Relaxed structures: CaAu2Cd

The outermost plane of Ca on both faces of a (110) film of CaAu2Cd was replaced by Mg, Ag or In. The film has 12 atoms in its cell. They relaxed, at the in-plane lattice that an earlier step gave it.

A (110) film of CaAu2Cd, about 7 Å thick, relaxed in PBEsol (GPAW):
12
Lattice="4.8628 0 0 0 6.877 0 0 0 17.8643" pbc="T T F"
Ca 2.431 0 6.33
Au 0 1.877 6.501
Au 0 5 6.501
Cd 2.431 3.439 6.681
Cd 0 0 8.932
Au 2.431 1.504 8.932
Ca 0 3.439 8.932
Au 2.431 5.373 8.932
Cd 2.431 3.439 11.183
Au 0 1.877 11.363
Au 0 5 11.363
Ca 2.431 0 11.534

A (110) film of CaAu2Cd, about 7 Å thick, relaxed in WC (SIESTA):
12
Lattice="4.8628 0 0 0 6.877 0 0 0 17.8643" pbc="T T F"
Ca 2.431 0 6.317
Au 0 1.789 6.564
Cd 2.431 3.439 6.638
Au 0 5.088 6.564
Cd 0 0 8.932
Au 2.431 1.555 8.932
Ca 0 3.439 8.932
Au 2.431 5.322 8.932
Cd 2.431 3.439 11.226
Au 0 1.789 11.3
Au 0 5.088 11.3
Ca 2.431 0 11.547

A (110) film of CaAu2Cd, about 7 Å thick, with Mg for the outermost Ca, relaxed in PBEsol (GPAW):
12
Lattice="4.8628 0 0 0 6.877 0 0 0 18.1801" pbc="T T F"
Au 0 1.558 6.74
Au 0 5.319 6.74
Mg 2.431 0 6.751
Cd 2.431 3.439 6.834
Cd 0 0 9.09
Au 2.431 1.541 9.09
Ca 0 3.439 9.09
Au 2.431 5.336 9.09
Cd 2.431 3.439 11.346
Mg 2.431 0 11.429
Au 0 1.558 11.44
Au 0 5.319 11.44

A (110) film of CaAu2Cd, about 7 Å thick, with Mg for the outermost Ca, relaxed in WC (SIESTA):
12
Lattice="4.8628 0 0 0 6.877 0 0 0 18.1801" pbc="T T F"
Au 0 1.623 6.747
Au 0 5.254 6.747
Mg 2.431 0 6.753
Cd 2.431 3.439 6.777
Cd 0 0 9.09
Au 2.431 1.584 9.09
Ca 0 3.439 9.09
Au 2.431 5.293 9.09
Mg 2.431 0 11.427
Au 0 1.623 11.433
Cd 2.431 3.439 11.403
Au 0 5.254 11.433

A (110) film of CaAu2Cd, about 7 Å thick, with Ag for the outermost Ca, relaxed in PBEsol (GPAW):
12
Lattice="4.8628 0 0 0 6.877 0 0 0 18.1801" pbc="T T F"
Ag 2.431 0 6.839
Au 0 1.645 6.805
Cd 2.431 3.439 6.821
Au 0 5.232 6.805
Cd 0 0 9.09
Au 2.431 1.651 9.09
Ca 0 3.439 9.09
Au 2.431 5.226 9.09
Ag 2.431 0 11.341
Au 0 1.645 11.375
Cd 2.431 3.439 11.359
Au 0 5.232 11.375

A (110) film of CaAu2Cd, about 7 Å thick, with Ag for the outermost Ca, relaxed in WC (SIESTA):
12
Lattice="4.8628 0 0 0 6.877 0 0 0 18.1801" pbc="T T F"
Ag 2.431 0 6.821
Au 0 1.675 6.79
Cd 2.431 3.439 6.767
Au 0 5.202 6.79
Cd 0 0 9.09
Au 2.431 1.668 9.09
Ca 0 3.439 9.09
Au 2.431 5.209 9.09
Ag 2.431 0 11.359
Au 0 1.675 11.39
Cd 2.431 3.439 11.413
Au 0 5.202 11.39

A (110) film of CaAu2Cd, about 7 Å thick, with In for the outermost Ca, relaxed in PBEsol (GPAW):
12
Lattice="4.8628 0 0 0 6.877 0 0 0 18.1801" pbc="T T F"
In 2.431 0 6.557
Au 0 1.688 6.759
Au 0 5.189 6.759
Cd 2.431 3.439 6.869
Cd 0 0 9.09
Au 2.431 1.521 9.09
Ca 0 3.439 9.09
Au 2.431 5.356 9.09
Cd 2.431 3.439 11.311
Au 0 1.688 11.421
Au 0 5.189 11.421
In 2.431 0 11.623

A (110) film of CaAu2Cd, about 7 Å thick, with In for the outermost Ca, relaxed in WC (SIESTA):
12
Lattice="4.8628 0 0 0 6.877 0 0 0 18.1801" pbc="T T F"
In 2.431 0 6.491
Au 0 1.713 6.76
Cd 2.431 3.439 6.833
Au 0 5.164 6.76
Cd 0 0 9.09
Au 2.431 1.55 9.09
Ca 0 3.439 9.09
Au 2.431 5.327 9.09
Cd 2.431 3.439 11.347
Au 0 1.713 11.42
Au 0 5.164 11.42
In 2.431 0 11.689
